Relaxed structures: Co

Films of Co with (0001) faces were cut to different thicknesses. Each has the bulk's composition, and bare surfaces. The in-plane lattice was held at the bulk's, and all atoms relaxed.

The (0001) surface of Co (P63/mmc), 5.9 Å film, spin-polarized, relaxed in PBEsol (VASP):
3
Lattice="2.4536 0 0 -1.2268 2.1249 0 0 0 16.9608" pbc="T T F"
Co 1.227 0.708 6.526
Co 0 1.417 8.48
Co 1.227 0.708 10.435

The (0001) surface of Co (P63/mmc), 17.8 Å film, spin-polarized, relaxed in PBEsol (VASP):
9
Lattice="2.4536 0 0 -1.2268 2.1249 0 0 0 28.8433" pbc="T T F"
Co 1.227 0.708 6.537
Co 0 1.417 8.461
Co 1.227 0.708 10.472
Co 0 1.417 12.439
Co 1.227 0.708 14.422
Co 0 1.417 16.405
Co 1.227 0.708 18.371
Co 0 1.417 20.383
Co 1.227 0.708 22.306
